Crystal record: Ti2Nb3N5 (R-3m)

The starting structure is that of NbN (Fm-3m), with 2/5 of the Nb replaced by Ti in one ordered arrangement.

The DFT code relaxed the cell in PBE, with the DFT code's soft PAW datasets, plane waves to 420 eV, Gaussian smearing of 0.1 eV. A copy was also relaxed with the machine-learned potential MACE-MPA-0.

Computing times, on virtual CPUs of a shared Intel Xeon (Granite Rapids) server
Method | k-points | One run
PBE | 13×13×13 | 4.1 min on 1 CPU
r2SCAN | 13×13×13 | 3.5 min on 1 CPU
MACE-MPA-0 | n/a | under 1 s on 1 CPU
One run is the wall time to compute the 10-atom cell from scratch, at fixed geometry with those k-points, plus any analysis of its bands, orbitals and charges, which differs between methods.

A machine-learned potential finds that this structure, once disturbed, distorts and gains at least 20 meV per atom. The density of states is a broadened average over interpolated bands, and can be 20% or more from the value at the Fermi level itself.

Property | Method and value
Formation energy (eV/atom) | PBE gives −1.273, MACE-MPA-0 gives −1.300
Volume per atom (Å³) | PBE gives 10.32, MACE-MPA-0 gives 10.35
Bulk modulus (GPa) | PBE gives 295, MACE-MPA-0 gives 293
Density of states at E_F (states/eV per atom) | PBE gives 0.46
Shear modulus (GPa) | PBE gives 149, MACE-MPA-0 gives 121
Debye temperature from elasticity (K) | PBE gives 696, MACE-MPA-0 gives 629
Highest phonon at Γ (cm⁻¹) | PBE gives 550, MACE-MPA-0 gives 531

It has no band gap in PBE, and the states at the Fermi level are mainly Nb d and Ti d.

At 0 K, PBE finds no imaginary vibration at the zone centre, though MACE-MPA-0 finds it unstable, with imaginary vibration in a supercell of 40 atoms (down to 63i cm⁻¹).

data_Ti2Nb3N5
_symmetry_space_group_name_H-M 'R-3m'
_symmetry_Int_Tables_number 166
_cell_length_a 3.062
_cell_length_b 3.062
_cell_length_c 38.121
_cell_angle_alpha 90
_cell_angle_beta 90
_cell_angle_gamma 120
loop_
_atom_site_label
_atom_site_fract_x
_atom_site_fract_y
_atom_site_fract_z
N1 0 0 0.0971
N2 0 0 0.5
N3 0 0 0.2983
Ti1 0 0 0.3998
Nb1 0 0 0.2017
Nb2 0 0 0